Relaxed structures: MgHgBeS3

Films of MgHgBeS3 with (11-20) faces were cut to different thicknesses. Each has the bulk's composition, and bare surfaces. Indices refer to the conventional cell of the ordered crystal (P3m1). The in-plane lattice was held at the bulk's, and all atoms relaxed.

MgHgBeS3 (P3m1), relaxed in r2SCAN (VASP):
{"group": "P3m1", "cell": {"a": 3.868, "c": 9.661}, "sites": [["Be", "1a", 0, 0, 0.0013], ["Hg", "1c", "2/3", "1/3", 0.6681], ["Mg", "1b", "1/3", "2/3", 0.3172], ["S", "1a", 0, 0, 0.7886], ["S", "1b", "1/3", "2/3", 0.0649], ["S", "1c", "2/3", "1/3", 0.4098]]}

The (11-20) surface of MgHgBeS3 (P3m1), 3.9 Å film, relaxed in r2SCAN (VASP):
12
Lattice="9.6613 0 0 0 6.6998 0 0 0 14.9254" pbc="T T F"
S 1.928 3.616 6.269
S 5.557 5.303 6.28
S 8.769 1.758 6.97
Be 0.154 3.537 7.153
Hg 3.345 5.61 7.226
Mg 6.816 0.275 7.424
Mg 6.816 3.625 7.501
Hg 3.345 2.26 7.699
Be 0.154 0.187 7.772
S 8.769 5.108 7.956
S 5.557 1.953 8.645
S 1.928 0.266 8.656

The (11-20) surface of MgHgBeS3 (P3m1), 3.9 Å film, relaxed in PBEsol (VASP):
12
Lattice="9.6018 0 0 0 6.6694 0 0 0 14.9254" pbc="T T F"
S 1.932 3.582 6.272
S 5.521 5.306 6.252
S 8.724 1.756 6.952
Be 0.159 3.525 7.169
Hg 3.31 5.55 7.2
Mg 6.76 0.289 7.443
Mg 6.76 3.624 7.482
Hg 3.31 2.216 7.726
Be 0.159 0.19 7.756
S 8.724 5.09 7.973
S 1.932 0.248 8.653
S 5.521 1.971 8.674

The (11-20) surface of MgHgBeS3 (P3m1), 5.8 Å film, relaxed in r2SCAN (VASP):
18
Lattice="9.6613 0 0 0 6.6998 0 0 0 16.8507" pbc="T T F"
S 1.951 3.321 6.181
S 5.771 5.615 6.316
Hg 3.371 5.276 6.644
S 9.019 1.287 6.679
Mg 6.643 1.075 6.762
Be 0.117 3.171 7.031
Be 0.016 0.265 8.425
Hg 2.843 2.372 8.425
S 5.486 2.374 8.425
S 9.014 4.535 8.425
Mg 6.517 4.579 8.425
S 2.086 6.685 8.425
Be 0.117 3.171 9.82
Mg 6.643 1.075 10.089
S 9.019 1.287 10.171
Hg 3.371 5.276 10.207
S 5.771 5.615 10.535
S 1.951 3.321 10.67

The (11-20) surface of MgHgBeS3 (P3m1), 5.8 Å film, relaxed in PBEsol (VASP):
18
Lattice="9.6018 0 0 0 6.6694 0 0 0 16.8507" pbc="T T F"
S 1.951 3.307 6.187
S 5.733 5.571 6.297
S 8.984 1.276 6.69
Hg 3.347 5.267 6.681
Mg 6.602 1.063 6.776
Be 0.132 3.158 7.06
Be 0 0.209 8.425
Hg 2.796 2.388 8.425
S 5.416 2.362 8.425
Mg 6.458 4.565 8.425
S 8.966 4.553 8.425
S 2.08 6.665 8.425
Be 0.132 3.158 9.791
Mg 6.602 1.063 10.074
S 8.984 1.276 10.16
Hg 3.347 5.267 10.17
S 5.733 5.571 10.554
S 1.951 3.307 10.664

The (11-20) surface of MgHgBeS3 (P3m1), 7.7 Å film, relaxed in r2SCAN (VASP):
24
Lattice="9.6613 0 0 0 6.6998 0 0 0 18.7761" pbc="T T F"
S 1.893 3.38 6.1
S 5.742 5.592 6.231
Hg 3.351 5.293 6.704
S 9.049 1.281 6.816
Mg 6.695 0.972 6.861
Be 0.153 3.174 7.141
Hg 3.022 2.291 8.08
Mg 6.513 4.538 8.282
Be 0.027 0.14 8.453
S 5.578 2.314 8.474
S 9.009 4.546 8.473
S 2.105 6.678 8.464
S 9.009 1.196 10.304
S 2.105 3.328 10.312
Be 0.027 3.49 10.323
S 5.578 5.664 10.302
Mg 6.513 1.188 10.494
Hg 3.022 5.641 10.696
Be 0.153 6.524 11.635
Mg 6.695 4.322 11.915
S 9.049 4.631 11.96
Hg 3.351 1.943 12.072
S 5.742 2.242 12.545
S 1.893 0.03 12.676

The (11-20) surface of MgHgBeS3 (P3m1), 7.7 Å film, relaxed in PBEsol (VASP):
24
Lattice="9.6018 0 0 0 6.6694 0 0 0 18.7761" pbc="T T F"
S 1.895 3.346 6.115
S 5.712 5.56 6.207
Hg 3.347 5.243 6.706
S 9.003 1.276 6.827
Mg 6.642 0.972 6.891
Be 0.17 3.159 7.174
Hg 2.97 2.308 8.14
Mg 6.471 4.528 8.275
S 2.096 6.647 8.432
Be 0.018 0.118 8.458
S 5.515 2.317 8.495
S 8.97 4.544 8.491
S 8.97 1.209 10.285
S 2.096 3.313 10.344
Be 0.018 3.453 10.318
S 5.515 5.652 10.281
Mg 6.471 1.193 10.501
Hg 2.97 5.642 10.636
Be 0.17 6.494 11.602
Mg 6.642 4.307 11.885
S 9.003 4.611 11.949
Hg 3.347 1.908 12.07
S 5.712 2.225 12.569
S 1.895 0.011 12.661
